Magnetic moments of RbCdCrF6 (Imma)

The starting structure is that of CsZnNiF6 (Imma), with Ni replaced by Cr, Zn replaced by Cd, and Cs replaced by Rb.

VASP relaxed the atoms and the lattice in PBE+U, with PBE PAW potentials (F, Cr_pv, Rb_sv, Cd), a 520 eV cutoff, Gaussian smearing of 0.05 eV, U = 3.7 eV on Cr d and 4×4×4 k-points along the computed cell's own vectors. r2SCAN was run once at that geometry, with no U, from the same starting spins. Its potential for Cr has the 3p shell in the core. The spins are collinear and spin–orbit coupling is left out, so no moment has an orbital part. An atom's moment is the part within a sphere round it, so the atoms' moments needn't add up to the cell's. In a test, such moments on V to Ni lay typically 0.2 to 0.4 μB from measured ordered moments. In a test, a search of spin orders like the one below ended with antiparallel spins for three in four known antiferromagnets, and with parallel ones for seven in eight ferromagnets.

Computing times, on virtual CPUs of a shared Intel Xeon server
Method | k-points | Work | Runs | Total CPU time
PBE+U (VASP) | 4×4×4 | 1 cell of 18 atoms, relaxed | 5 | 3 h
r2SCAN (VASP) | 4×4×4 | 1 cell of 18 atoms, fixed geometry | 1 | 1.9 h
A total includes any relaxation, mostly from another method's geometry, and further runs for band edges, spin states, other properties or references, whose cells and meshes can differ.

The PBE+U formation energy is against the pure elements, each relaxed by the same method but with no U on Cr. It includes the fitted corrections of Wang et al. (2021) that the Materials Project uses: −0.462 eV for each F and −1.999 eV for each Cr. In a test on known compounds, such values lay typically 0.05 eV per atom from measured enthalpies, and over 0.18 in one case of ten. It doesn't show whether the crystal is stable against other compounds.

The crystal is orthorhombic (Imma). Its 18-atom cell in POSCAR format:
RbCdCrF6
1.0
-3.8273 3.8559 5.3213
3.8273 -3.8559 5.3213
3.8273 3.8559 -5.3213
F Cr Rb Cd
12 2 2 2
Direct
0.7681 0.0181 0.75
0.3957 0.6457 0.75
0.8591 0.6925 0.8081
0.3844 0.051 0.6919
0.8591 0.051 0.1666
0.3844 0.6925 0.3334
0.2319 0.9819 0.25
0.6043 0.3543 0.25
0.1409 0.3075 0.1919
0.6156 0.949 0.3081
0.1409 0.949 0.8334
0.6156 0.3075 0.6666
0.5 0 0.5
0 0 0
0.8844 0.6344 0.25
0.1156 0.3656 0.75
0.5 0 0
0.5 0.5 0.5

Spin moments in μB, in the same order of atoms:
PBE+U: 0.00 0.00 0.00 0.00 0.00 0.00 0.00 0.00 0.00 0.00 0.00 0.00 2.90 −2.90 0.00 0.00 0.00 0.00
r2SCAN: 0.00 0.00 −0.01 0.01 −0.01 0.01 0.00 0.00 −0.01 0.01 −0.01 0.01 2.86 −2.86 0.00 0.00 0.00 0.00

Property | Method and value
Net spin moment of the 18-atom cell | PBE+U gives 0.00 μB, r2SCAN gives 0.00 μB
Formation energy | PBE+U gives −2.901 eV/atom
Volume | PBE+U gives 17.45 Å³ per atom

In PBE+U the state given has antiparallel spins that cancel, and a gap at the computed k-points. Its spins started with sizes of 4 μB on Cr. The crystal was first relaxed from a start with parallel spins, and one other pattern of signs was then tried at that geometry. That lay 11 meV per atom of Cr below the first state, so it was relaxed in its turn and is the one given. The first had parallel spins, with a net moment of 6.00 μB for this cell. An order that wasn't tried may lie lower. The relaxation kept the symmetry of the atoms and their starting spins. Any distortions of under 0.02 Å were then averaged out.